Relaxed structures from a DFT study of interstitial Si in Ga2O3 (R-3c)

They can include metastable forms and reference structures, such as a clean host or a free molecule. Learned potentials proposed many of the starting structures, and made any amorphous part.

A periodic cell (Ga76O114Si, charge +4), relaxed in r2SCAN:
191
Lattice="7.4783 10.0743 4.4812 12.4638 -1.4392 -4.4812 -4.9855 11.5135 -4.4812" pbc="T T T"
O 8.242 8.496 -7.834
O 5.748 10.267 -7.842
O 8.457 11.504 -7.838
Ga 7.487 10.067 -7.005
Ga 7.466 7.205 -6.435
Ga 4.948 11.435 -6.364
Ga 9.974 11.517 -6.426
O 11.43 5.742 -5.595
O 6.497 5.766 -5.605
O 9.207 7.004 -5.602
O 4.236 7.05 -5.594
O 1.737 8.761 -5.605
O 6.713 8.776 -5.607
O 11.691 8.757 -5.605
O 3.985 10.032 -5.592
O 8.975 10.077 -5.606
O 1.747 11.381 -5.621
O 6.705 11.431 -5.642
O 11.704 11.381 -5.612
O 9.211 13.093 -5.621
O 11.485 14.395 -5.603
O 9.262 15.707 -5.591
O 11.441 2.889 -5.505
O 9.227 4.145 -5.506
O 4.253 13.007 -5.501
O 6.551 14.451 -5.5
Ga 7.396 4.335 -4.797
Ga 12.519 4.379 -4.796
Ga 0.006 8.649 -4.787
Ga 4.983 8.608 -4.759
Ga 9.96 8.645 -4.787
Ga 12.448 12.954 -4.787
Ga 9.995 17.286 -4.759
Ga 2.468 12.933 -4.747
Ga 7.506 12.939 -4.746
Si 9.971 2.88 -4.481
Ga 12.544 1.42 -4.165
Ga 4.97 5.751 -4.175
Ga 9.947 5.836 -4.165
Ga -2.493 10.101 -4.203
Ga 2.485 10.06 -4.177
Ga 7.476 10.059 -4.183
Ga 12.44 10.064 -4.203
Ga 9.985 14.394 -4.175
Ga 12.477 18.7 -4.176
Ga 4.986 14.391 -3.932
O 10.714 1.615 -3.456
O 8.502 2.87 -3.457
O 10.697 4.157 -3.457
O 8.512 0.017 -3.369
O 13.18 3.046 -3.368
O 6.016 4.28 -3.362
O 3.238 5.617 -3.354
O 8.221 5.573 -3.369
O 13.162 5.604 -3.361
O 5.74 7.306 -3.357
O 10.736 7.33 -3.357
O 3.474 8.63 -3.35
O 8.461 8.611 -3.383
O -1.493 8.678 -3.372
O 13.451 8.651 -3.353
O 0.755 9.949 -3.36
O 5.74 9.931 -3.373
O 10.717 9.931 -3.369
O 3.233 11.63 -3.354
O 8.235 11.631 -3.371
O 13.174 11.64 -3.372
O -1.744 11.659 -3.367
O 0.97 12.958 -3.372
O 10.948 12.951 -3.36
O -1.759 14.274 -3.382
O 8.252 14.253 -3.353
O 10.729 15.966 -3.35
O 8.469 17.276 -3.373
O 13.458 17.267 -3.356
O 10.745 18.59 -3.358
O 0.746 7.329 -3.341
O 5.98 12.932 -3.323
O 3.225 14.258 -3.324
O 13.223 14.254 -3.342
O 15.727 15.913 -3.319
O 5.751 15.983 -3.323
Ga -2.456 7.274 -2.599
Ga 14.871 11.507 -2.6
Ga 4.972 2.875 -2.524
Ga 14.968 2.882 -2.532
Ga 2.491 7.204 -2.534
Ga 7.471 7.204 -2.532
Ga 12.467 7.212 -2.525
Ga -0.013 11.513 -2.545
Ga 4.974 11.474 -2.543
Ga 9.978 11.502 -2.547
Ga 7.516 15.839 -2.543
Ga 12.457 15.828 -2.537
Ga 2.466 15.859 -2.545
Ga 9.967 20.138 -2.533
Ga 9.97 2.881 -2.058
Ga 2.505 4.324 -1.952
Ga 0.003 8.648 -1.951
Ga 14.955 8.625 -1.953
Ga 12.452 12.952 -1.951
Ga 4.987 -0.006 -1.943
Ga 12.552 4.324 -1.883
Ga 7.427 4.39 -1.884
Ga 4.979 8.62 -1.935
Ga 9.966 8.639 -1.944
Ga 2.455 12.943 -1.938
Ga 7.504 12.923 -1.937
Ga -0.008 17.282 -1.933
Ga 4.998 17.308 -1.936
Ga 9.984 17.271 -1.935
O 6.547 2.868 -1.161
O 11.675 5.849 -1.164
O 4.22 12.798 -1.159
O 6.747 14.524 -1.158
O 3.989 15.851 -1.159
O 4.239 1.58 -1.125
O 1.461 2.916 -1.12
O 4.244 4.191 -1.126
O 1.743 5.883 -1.123
O 6.695 5.925 -1.11
O 16.703 5.903 -1.114
O 3.987 7.197 -1.111
O 8.984 7.189 -1.14
O 13.97 7.185 -1.126
O 1.716 8.494 -1.098
O 6.719 8.506 -1.123
O 11.712 8.492 -1.124
O 16.686 8.503 -1.124
O 4.22 10.195 -1.111
O 9.221 10.204 -1.131
O 14.258 10.231 -1.12
O 1.501 11.509 -1.108
O 6.501 11.491 -1.129
O 11.499 11.505 -1.124
O 9.226 12.817 -1.108
O 14.24 12.785 -1.113
O 1.718 14.529 -1.13
O 11.729 14.511 -1.098
O 9.001 15.827 -1.11
O 1.736 17.153 -1.111
O 6.739 17.152 -1.128
O 4.23 18.852 -1.108
O 6.496 20.154 -1.131
O 9.136 4.206 -1.019
O 16.724 11.676 -1.024
Ga 4.985 14.391 -0.555
Ga 2.506 1.446 -0.305
Ga 4.964 5.772 -0.276
Ga 9.969 5.788 -0.266
Ga 17.474 9.997 -0.315
Ga 2.48 10.069 -0.297
Ga 7.489 10.06 -0.306
Ga 12.462 10.061 -0.306
Ga 9.983 14.385 -0.296
Ga 2.494 18.725 -0.296
Ga 4.973 2.887 0.298
Ga 2.494 7.212 0.307
Ga 7.471 7.209 0.306
Ga 12.476 7.203 0.298
Ga 4.991 11.48 0.263
Ga 9.995 11.501 0.278
Ga 14.9 11.454 0.317
Ga 2.463 15.844 0.264
Ga 7.503 15.85 0.267
O 5.819 13.065 1.017
O 3.42 14.333 1.017
O 5.717 15.777 1.017
O 5.731 4.455 1.109
O 3.458 5.769 1.125
O 8.458 5.777 1.128
O 5.738 7.068 1.133
O 10.736 7.074 1.11
O 3.244 8.781 1.126
O 8.239 8.764 1.122
O 13.24 8.779 1.098
O 5.975 10.082 1.139
O 10.97 10.074 1.114
O 8.262 11.346 1.109
O 13.211 11.391 1.125
O 10.712 13.083 1.129
O 3.285 11.423 1.162
O 8.409 14.402 1.163
Ga 4.993 8.634 1.945
Ga 9.978 8.649 1.935
Ga 7.527 12.88 1.883
Ga 4.985 14.392 2.058
Ga 7.486 10.067 2.531
O 6.498 8.661 3.383
O 9.216 9.964 3.358
O 6.735 11.698 3.368

A periodic cell (Ga76O114Si, charge +3, atomic moments summing to 0.7 μB), relaxed in r2SCAN:
191
Lattice="7.4783 10.0743 4.4812 12.4638 -1.4392 -4.4812 -4.9855 11.5135 -4.4812" pbc="T T T"
O 8.234 8.514 -7.836
O 5.739 10.21 -7.836
O 8.457 11.518 -7.836
Ga 7.482 10.078 -7.008
Ga 7.467 7.218 -6.424
Ga 4.976 11.499 -6.431
Ga 9.979 11.526 -6.428
O 11.456 5.865 -5.662
O 9.227 4.467 -5.604
O 6.518 5.759 -5.606
O 4.258 7.068 -5.593
O 9.208 7.098 -5.611
O 1.701 8.708 -5.601
O 6.725 8.773 -5.592
O 11.697 8.804 -5.607
O 3.986 10.056 -5.609
O 8.987 10.099 -5.59
O 1.726 11.363 -5.601
O 6.708 11.363 -5.599
O 11.717 11.402 -5.607
O 4.234 13.066 -5.588
O 9.233 13.096 -5.589
O 6.502 14.337 -5.568
O 11.502 14.404 -5.588
O 9.266 15.733 -5.568
Ga 7.484 15.829 -5.061
Ga 7.488 4.315 -4.776
Ga 4.995 8.638 -4.769
Ga -0.037 8.695 -4.797
Ga 9.968 8.663 -4.773
Ga 2.48 12.938 -4.784
Ga 7.499 12.875 -4.785
Ga 12.49 12.95 -4.784
Ga 10.034 17.327 -4.786
Ga 12.452 1.383 -4.225
Ga 5.027 5.759 -4.195
Ga 9.933 5.801 -4.231
Ga -2.509 10.107 -4.194
Ga 2.501 10.071 -4.196
Ga 7.477 10.061 -4.178
Ga 12.468 10.073 -4.189
Ga 4.957 14.332 -4.16
Ga 10.043 14.398 -4.161
Ga 12.482 18.716 -4.181
Si 12.467 4.32 -3.764
O 8.218 14.385 -3.477
O 5.861 15.918 -3.477
O 8.37 17.194 -3.474
O 8.46 0.001 -3.355
O 10.736 1.332 -3.361
O 8.261 3.009 -3.364
O 5.986 4.311 -3.367
O 3.273 5.601 -3.408
O 8.242 5.63 -3.358
O 5.752 7.326 -3.354
O 10.746 7.311 -3.362
O 3.477 8.633 -3.373
O 8.47 8.639 -3.356
O 13.437 8.619 -3.364
O -1.495 8.666 -3.41
O 0.758 9.925 -3.369
O 5.743 9.942 -3.357
O 10.732 9.949 -3.357
O 3.243 11.637 -3.373
O 13.225 11.644 -3.37
O -1.735 11.662 -3.366
O 8.24 11.67 -3.354
O 0.982 12.954 -3.371
O -1.746 14.284 -3.363
O 13.234 14.26 -3.373
O 15.719 15.966 -3.375
O 13.453 17.274 -3.359
O 10.707 18.573 -3.356
O 13.209 2.946 -3.309
O 10.906 4.364 -3.31
O 13.286 5.648 -3.31
O 5.984 12.937 -3.328
O 10.962 12.956 -3.35
O 3.249 14.258 -3.349
O 10.74 15.984 -3.33
O 0.741 7.194 -3.237
Ga 2.573 7.18 -2.561
Ga -2.513 7.27 -2.565
Ga 5.017 2.876 -2.539
Ga 9.97 2.868 -2.485
Ga 14.973 2.884 -2.486
Ga 7.483 7.194 -2.532
Ga 12.459 7.208 -2.487
Ga -0.006 11.539 -2.542
Ga 4.968 11.498 -2.535
Ga 9.988 11.521 -2.533
Ga 14.943 11.496 -2.537
Ga 2.496 15.82 -2.531
Ga 12.494 15.826 -2.536
Ga 9.963 20.159 -2.535
Ga 7.484 15.832 -2.416
Ga 4.979 0.02 -1.953
Ga 7.49 4.31 -1.95
Ga 9.968 8.655 -1.952
Ga 2.483 12.938 -1.957
Ga 12.487 12.951 -1.955
Ga 0.027 17.268 -1.95
Ga 2.568 4.252 -1.943
Ga 5.012 8.641 -1.94
Ga 14.949 8.637 -1.947
Ga 0.028 8.729 -1.943
Ga 7.452 12.902 -1.934
Ga 17.358 12.925 -1.941
Ga 4.96 17.322 -1.939
Ga 10.033 17.274 -1.936
Ga 0.002 5.753 -1.711
O -0.833 4.105 -1.178
O 1.849 5.86 -1.179
O 4.225 1.587 -1.131
O 1.496 2.878 -1.121
O 6.513 2.868 -1.126
O 4.273 4.182 -1.123
O 9.223 4.171 -1.109
O 6.748 5.88 -1.11
O 11.666 5.911 -1.087
O 16.725 5.884 -1.119
O 4.041 7.192 -1.126
O 8.984 7.222 -1.12
O 13.963 7.204 -1.109
O 1.752 8.491 -1.12
O 6.732 8.503 -1.113
O 11.695 8.513 -1.107
O 16.68 8.491 -1.11
O 4.224 10.192 -1.123
O 9.213 10.233 -1.128
O 14.188 10.202 -1.124
O 1.505 11.502 -1.133
O 6.488 11.492 -1.112
O 11.474 11.537 -1.119
O 16.446 11.482 -1.123
O 4.214 12.797 -1.139
O 14.22 12.822 -1.132
O 9.187 12.887 -1.118
O 1.767 14.523 -1.12
O 6.719 14.512 -1.123
O 11.744 14.521 -1.139
O 4.079 15.829 -1.118
O 9.009 15.831 -1.123
O 1.769 17.135 -1.127
O 6.72 17.154 -1.124
O 4.22 18.862 -1.114
O 6.485 20.18 -1.139
Ga 2.493 1.449 -0.292
Ga 5.016 5.749 -0.289
Ga 9.902 5.783 -0.308
Ga 2.49 10.072 -0.292
Ga 7.48 10.068 -0.291
Ga 12.461 10.097 -0.301
Ga 17.434 10.056 -0.289
Ga 4.96 14.33 -0.316
Ga 10.045 14.398 -0.312
Ga 2.492 18.719 -0.289
Ga 7.484 15.833 0.159
Ga 4.982 2.881 0.295
Ga 2.554 7.215 0.254
Ga 7.473 7.205 0.301
Ga 12.432 7.252 0.319
Ga 4.968 11.48 0.288
Ga 9.969 11.511 0.286
Ga 14.963 11.516 0.297
Ga 2.499 15.841 0.288
O 5.747 4.446 1.126
O 8.484 5.741 1.125
O 3.456 5.752 1.119
O 5.746 7.058 1.126
O 3.253 8.763 1.125
O 8.235 8.768 1.122
O 13.218 8.771 1.131
O 5.967 10.069 1.126
O 10.952 10.085 1.109
O 3.237 11.377 1.116
O 8.235 11.385 1.106
O 13.222 11.387 1.112
O 5.713 13.078 1.071
O 10.713 13.094 1.113
O 3.497 14.404 1.113
O 10.71 7.063 1.151
O 8.355 14.477 1.248
O 5.875 15.751 1.249
Ga 4.989 8.637 1.949
Ga 9.966 8.659 1.946
Ga 7.43 12.892 1.919
Ga 7.475 10.054 2.537
O 6.496 8.634 3.366
O 9.21 9.96 3.357
O 6.707 11.618 3.353

A periodic cell (Ga32O48Si, charge +4), relaxed in r2SCAN:
81
Lattice="-4.9855 -8.6352 0 -9.971 0 0 -4.9855 -2.8784 -8.9624" pbc="T T T"
Ga -12.459 -10.016 -8.798
Ga -7.481 -4.278 -8.663
Ga -15.007 -8.556 -8.638
Ga -9.972 -8.595 -8.649
Ga -12.438 -4.232 -8.617
O -9.029 -10.058 -7.887
O -16.744 -8.723 -7.899
O -14.182 -7.024 -7.875
O -9.269 -6.978 -7.945
O -6.47 -5.702 -7.904
O -14.196 -4.411 -7.89
O -9.228 -4.343 -7.884
O -11.493 -5.695 -7.848
O -11.7 -2.659 -7.84
O -14.015 -9.936 -7.741
O -11.645 -8.697 -7.724
O -6.757 -2.753 -7.715
Ga -7.512 -7.123 -7.271
Ga -12.473 -7.112 -6.99
Ga -4.97 -2.853 -7.001
Ga -9.985 -2.817 -6.993
Ga -14.943 -5.706 -6.466
Ga -10.015 -5.679 -6.468
Ga -17.458 -10.037 -6.445
Ga -12.468 -10.005 -6.191
O -8.339 -8.461 -5.743
O -15.922 -7.179 -5.701
O -8.226 -5.779 -5.742
O -15.743 -10.121 -5.564
O -10.932 -7.115 -5.567
O -13.229 -5.83 -5.598
O -5.732 -4.171 -5.573
O -10.705 -4.124 -5.577
O -13.458 -2.821 -5.604
O -10.734 -10.197 -5.515
O -13.21 -8.414 -5.543
O -8.491 -2.812 -5.538
Ga -7.482 -4.259 -4.861
Ga -14.95 -8.564 -4.784
Ga -10.006 -8.594 -4.785
Ga -12.46 -4.254 -4.8
Ga -7.522 -7.161 -4.66
Ga -12.477 -7.119 -4.169
Ga -9.967 -2.817 -4.166
Ga -4.977 -2.824 -4.167
O -6.653 -8.479 -3.368
O -9.083 -7.155 -3.369
O -3.991 -4.223 -3.352
O -11.685 -2.973 -3.358
O -11.464 -8.56 -3.344
O -14.244 -7.277 -3.325
O -11.742 -5.556 -3.347
O -6.742 -5.626 -3.324
O -8.883 -4.266 -3.281
O -6.758 -3.049 -3.288
O -9.236 -1.232 -3.341
O -4.24 -1.209 -3.328
Ga -4.931 -5.647 -2.577
Ga -2.493 -1.452 -2.576
Ga -10.038 -5.643 -2.55
Ga -7.481 -1.378 -2.531
Ga -7.483 -7.105 -2.245
Si -7.479 -4.182 -2.043
Ga -14.898 -8.607 -1.913
Ga -10.04 -8.604 -1.911
Ga -12.474 -4.246 -1.941
O -8.252 -5.61 -1.216
O -5.921 -4.365 -1.237
O -8.194 -2.853 -1.21
O -10.981 -1.366 -1.152
O -13.194 -8.746 -1.111
O -8.249 -8.5 -1.114
O -5.881 -7.076 -1.111
O -10.687 -6.972 -1.136
O -13.524 -5.692 -1.125
O -10.719 -4.404 -1.125
O -3.272 -2.649 -1.137
O -6.009 -1.392 -1.119
Ga -12.472 -7.14 -0.316
Ga -9.94 -2.824 -0.331
Ga -5.034 -2.828 -0.336

A periodic cell (Ga32O48Si, charge +4), relaxed in HSE06:
81
Lattice="-4.9855 -8.6352 0 -9.971 0 0 -4.9855 -2.8784 -8.9624" pbc="T T T"
Ga -9.965 -8.661 -8.686
Ga -12.487 -4.311 -8.685
Ga -7.46 -4.301 -8.685
Ga -14.954 -8.637 -8.429
O -9.136 -7.077 -7.955
O -11.531 -5.821 -7.955
O -9.245 -4.374 -7.954
O -8.974 -10.074 -7.845
O -13.926 -10.05 -7.792
O -16.693 -8.82 -7.793
O -11.658 -8.72 -7.779
O -14.247 -7.038 -7.792
O -6.557 -5.739 -7.781
O -14.205 -4.461 -7.844
O -11.693 -2.811 -7.779
O -6.731 -2.735 -7.843
Ga -7.454 -7.25 -7.051
Ga -12.522 -7.191 -7.052
Ga -4.985 -2.88 -7.051
Ga -9.935 -2.833 -7.05
Ga -9.971 -5.759 -6.903
Ga -17.455 -10.086 -6.408
Ga -12.45 -10.077 -6.408
Ga -14.96 -5.746 -6.408
O -15.706 -10.254 -5.593
O -10.732 -10.228 -5.6
O -13.183 -8.481 -5.593
O -8.227 -8.463 -5.58
O -15.98 -7.178 -5.593
O -13.182 -5.916 -5.58
O -5.719 -4.186 -5.6
O -13.459 -2.862 -5.6
O -8.5 -2.896 -5.579
O -10.705 -7.029 -5.505
O -8.5 -5.76 -5.508
O -10.704 -4.489 -5.506
Ga -9.959 -8.713 -4.808
Ga -14.956 -8.636 -4.772
Ga -12.536 -4.29 -4.807
Ga -7.417 -4.27 -4.808
Si -9.967 -5.757 -4.481
Ga -12.523 -7.246 -4.154
Ga -7.405 -7.224 -4.154
Ga -4.984 -2.879 -4.189
Ga -9.981 -2.801 -4.152
O -9.236 -7.026 -3.455
O -11.438 -5.755 -3.456
O -9.235 -4.484 -3.456
O -6.482 -8.652 -3.362
O -11.44 -8.619 -3.382
O -14.221 -7.33 -3.361
O -6.757 -5.599 -3.381
O -3.96 -4.338 -3.368
O -11.712 -3.053 -3.382
O -6.757 -3.035 -3.369
O -9.208 -1.287 -3.361
O -4.235 -1.261 -3.368
Ga -4.98 -5.77 -2.553
Ga -7.49 -1.439 -2.554
Ga -2.484 -1.43 -2.553
Ga -9.97 -5.76 -2.059
Ga -10.005 -8.685 -1.908
Ga -14.956 -8.637 -1.91
Ga -12.487 -4.266 -1.91
Ga -7.421 -4.327 -1.911
O -8.247 -8.706 -1.181
O -13.384 -5.778 -1.181
O -5.694 -4.479 -1.17
O -8.283 -2.797 -1.183
O -3.248 -2.696 -1.169
O -6.014 -1.468 -1.168
O -13.209 -8.781 -1.118
O -5.736 -7.056 -1.117
O -10.967 -1.443 -1.117
O -10.697 -7.143 -1.007
O -8.41 -5.697 -1.006
O -10.805 -4.44 -1.008
Ga -4.986 -2.881 -0.533
Ga -12.482 -7.215 -0.276
Ga -7.454 -7.205 -0.276
Ga -9.976 -2.857 -0.277

A periodic cell (Ga32O48Si, charge +3, net moment 1 μB), relaxed in HSE06:
81
Lattice="-4.9855 -8.6352 0 -9.971 0 0 -4.9855 -2.8784 -8.9624" pbc="T T T"
Ga -7.477 -4.32 -8.902
Ga -14.997 -8.663 -8.642
Ga -9.928 -8.659 -8.642
Ga -12.465 -4.272 -8.64
O -13.952 -10.068 -7.853
O -11.747 -8.657 -7.914
O -14.091 -7.084 -7.913
O -9.235 -7.05 -7.853
O -11.551 -5.844 -7.911
O -14.204 -4.472 -7.852
O -8.978 -10.081 -7.838
O -16.703 -8.771 -7.838
O -11.71 -2.736 -7.837
O -6.58 -5.664 -7.747
O -9.084 -4.421 -7.741
O -6.763 -2.866 -7.748
Ga -7.499 -7.247 -7.034
Ga -4.934 -2.873 -7.035
Ga -10.003 -2.837 -7.033
Ga -12.464 -7.198 -6.776
Ga -17.449 -10.077 -6.412
Ga -12.485 -10.005 -6.416
Ga -14.884 -5.775 -6.416
Ga -10.024 -5.815 -6.416
Ga -7.482 -4.321 -6.241
O -8.279 -5.964 -5.664
O -5.659 -4.192 -5.666
O -8.5 -2.805 -5.662
O -15.719 -10.192 -5.601
O -10.743 -10.192 -5.646
O -8.245 -8.523 -5.601
O -15.917 -7.191 -5.644
O -10.733 -4.213 -5.646
O -13.429 -2.882 -5.601
O -13.226 -8.498 -5.545
O -10.961 -7.209 -5.542
O -13.207 -5.891 -5.544
Ga -9.977 -8.657 -4.76
Ga -14.97 -8.621 -4.761
Ga -12.444 -4.315 -4.761
Ga -7.501 -7.231 -4.232
Ga -4.945 -2.882 -4.233
Ga -9.989 -2.843 -4.231
Ga -12.464 -7.198 -4.031
Si -7.478 -4.318 -3.778
O -6.493 -8.621 -3.387
O -9.209 -7.307 -3.352
O -4.024 -4.324 -3.354
O -11.697 -3.019 -3.386
O -9.202 -1.324 -3.352
O -4.246 -1.313 -3.386
O -11.487 -8.668 -3.319
O -14.225 -7.307 -3.319
O -6.738 -5.694 -3.311
O -11.681 -5.615 -3.319
O -9.04 -4.272 -3.312
O -6.656 -2.988 -3.313
Ga -2.493 -1.441 -2.668
Ga -9.946 -5.762 -2.477
Ga -4.995 -5.735 -2.477
Ga -7.495 -1.461 -2.476
Ga -14.949 -8.614 -1.951
Ga -9.996 -8.642 -1.951
Ga -12.447 -4.338 -1.951
O -8.241 -8.776 -1.169
O -3.242 -2.755 -1.168
O -10.953 -1.434 -1.167
O -13.218 -8.773 -1.11
O -10.726 -7.068 -1.11
O -5.764 -7.095 -1.055
O -13.448 -5.757 -1.11
O -8.472 -5.777 -1.068
O -5.721 -4.454 -1.069
O -10.736 -4.42 -1.056
O -8.241 -2.735 -1.067
O -5.935 -1.448 -1.053
Ga -7.479 -4.323 -0.513
Ga -7.514 -7.256 -0.314
Ga -12.465 -7.199 -0.307
Ga -4.921 -2.885 -0.315
Ga -10 -2.823 -0.315

A periodic cell (Ga32O48Si, charge +2), relaxed in HSE06:
81
Lattice="-4.9855 -8.6352 0 -9.971 0 0 -4.9855 -2.8784 -8.9624" pbc="T T T"
Ga -7.478 -4.32 -8.799
Ga -14.995 -8.657 -8.65
Ga -9.934 -8.659 -8.651
Ga -12.46 -4.277 -8.649
O -13.97 -10.06 -7.895
O -11.744 -8.646 -7.908
O -14.081 -7.093 -7.908
O -9.231 -7.071 -7.895
O -11.562 -5.847 -7.905
O -14.187 -4.459 -7.895
O -8.976 -10.076 -7.842
O -16.7 -8.777 -7.841
O -6.512 -5.721 -7.827
O -9.168 -4.454 -7.821
O -6.749 -2.778 -7.827
O -11.714 -2.736 -7.84
Ga -7.496 -7.234 -7.08
Ga -4.946 -2.876 -7.082
Ga -9.993 -2.847 -7.081
Ga -12.464 -7.198 -6.768
Ga -12.483 -10.007 -6.467
Ga -14.887 -5.778 -6.468
Ga -10.023 -5.811 -6.467
Ga -17.449 -10.077 -6.396
O -8.285 -6.043 -5.763
Ga -7.481 -4.322 -5.818
O -5.588 -4.159 -5.769
O -8.565 -2.761 -5.764
O -15.731 -10.183 -5.597
O -10.76 -10.197 -5.632
O -13.225 -8.507 -5.551
O -8.248 -8.539 -5.595
O -15.912 -7.175 -5.632
O -13.217 -5.888 -5.55
O -10.721 -4.226 -5.632
O -13.415 -2.876 -5.595
O -10.953 -7.203 -5.548
Ga -9.975 -8.66 -4.77
Ga -14.975 -8.623 -4.771
Ga -12.444 -4.311 -4.771
Ga -7.498 -7.22 -4.244
Ga -9.982 -2.852 -4.244
Ga -4.957 -2.885 -4.245
Ga -12.464 -7.197 -4.037
Si -7.478 -4.318 -3.636
O -6.495 -8.622 -3.385
O -9.208 -7.292 -3.36
O -4.036 -4.33 -3.363
O -11.697 -3.016 -3.385
O -9.191 -1.332 -3.361
O -4.244 -1.314 -3.384
O -11.485 -8.66 -3.326
O -14.219 -7.314 -3.326
O -11.69 -5.616 -3.326
O -6.762 -5.739 -3.188
O -9.066 -4.229 -3.188
O -6.605 -2.987 -3.19
Ga -2.493 -1.44 -2.632
Ga -9.959 -5.76 -2.473
Ga -4.99 -5.746 -2.473
Ga -7.486 -1.452 -2.472
Ga -14.954 -8.621 -1.959
Ga -9.988 -8.643 -1.958
Ga -12.451 -4.329 -1.958
O -8.246 -8.79 -1.167
O -3.228 -2.752 -1.165
O -10.964 -1.422 -1.165
O -13.219 -8.766 -1.125
O -10.733 -7.072 -1.125
O -5.74 -7.094 -1.057
O -13.441 -5.76 -1.125
O -8.466 -5.778 -1.054
O -10.747 -4.44 -1.057
O -5.724 -4.448 -1.054
O -8.245 -2.74 -1.053
O -5.946 -1.428 -1.054
Ga -7.479 -4.323 -0.483
Ga -7.501 -7.272 -0.334
Ga -12.465 -7.199 -0.311
Ga -4.913 -2.865 -0.331
Ga -10.022 -2.825 -0.333

A periodic cell (Ga32O48Si), relaxed in HSE06:
81
Lattice="-4.9855 -8.6352 0 -9.971 0 0 -4.9855 -2.8784 -8.9624" pbc="T T T"
Ga -7.478 -4.319 -8.748
Ga -9.953 -8.65 -8.613
Ga -14.977 -8.647 -8.614
Ga -12.461 -4.297 -8.614
O -14.002 -10.076 -7.842
O -8.97 -10.076 -7.841
O -16.701 -8.781 -7.842
O -11.726 -8.741 -7.837
O -14.172 -7.062 -7.837
O -9.202 -7.089 -7.842
O -11.492 -5.787 -7.838
O -6.507 -5.731 -7.848
O -9.183 -4.453 -7.846
O -14.186 -4.425 -7.841
O -6.742 -2.771 -7.846
O -11.717 -2.732 -7.841
Ga -7.476 -7.22 -7.071
Ga -9.99 -2.871 -7.07
Ga -4.967 -2.867 -7.07
Ga -12.463 -7.198 -6.936
Ga -17.449 -10.077 -6.404
Ga -12.469 -10.015 -6.446
Ga -14.899 -5.785 -6.446
Ga -10.022 -5.795 -6.445
O -8.27 -6.013 -5.759
O -5.616 -4.162 -5.759
O -8.548 -2.787 -5.757
O -10.718 -10.174 -5.667
O -15.913 -7.221 -5.665
O -10.762 -4.201 -5.667
O -15.734 -10.19 -5.587
O -13.223 -8.496 -5.58
O -8.239 -8.538 -5.587
O -10.962 -7.206 -5.578
O -13.207 -5.896 -5.579
O -13.417 -2.869 -5.585
Ga -7.478 -4.321 -5.535
Ga -14.955 -8.634 -4.768
Ga -9.975 -8.637 -4.769
Ga -12.463 -4.323 -4.768
Ga -7.474 -7.247 -4.242
Ga -10.016 -2.86 -4.241
Ga -4.946 -2.85 -4.241
Ga -12.465 -7.197 -4.133
O -6.481 -8.662 -3.375
O -9.197 -7.293 -3.361
O -6.589 -5.866 -3.358
O -9.263 -4.32 -3.363
Si -7.48 -4.319 -3.353
O -4.043 -4.319 -3.362
O -11.737 -3.01 -3.373
O -6.588 -2.772 -3.364
O -9.197 -1.341 -3.36
O -4.217 -1.281 -3.374
O -11.467 -8.612 -3.348
O -14.188 -7.353 -3.346
O -11.739 -5.625 -3.346
Ga -2.493 -1.441 -2.586
Ga -10.017 -5.778 -2.48
Ga -4.947 -5.788 -2.48
Ga -7.473 -1.392 -2.479
Ga -14.96 -8.637 -1.952
Ga -9.971 -8.641 -1.953
Ga -12.463 -4.317 -1.953
Ga -7.478 -4.32 -1.19
O -8.237 -8.783 -1.141
O -13.224 -8.739 -1.135
O -10.752 -7.088 -1.136
O -5.734 -7.105 -1.054
O -13.418 -5.771 -1.135
O -10.759 -4.441 -1.056
O -3.237 -2.748 -1.141
O -10.963 -1.433 -1.141
O -5.942 -1.418 -1.054
O -8.547 -5.853 -0.962
O -5.617 -4.482 -0.962
O -8.271 -2.628 -0.963
Ga -7.485 -7.26 -0.276
Ga -12.464 -7.198 -0.316
Ga -4.929 -2.856 -0.275
Ga -10.021 -2.845 -0.276
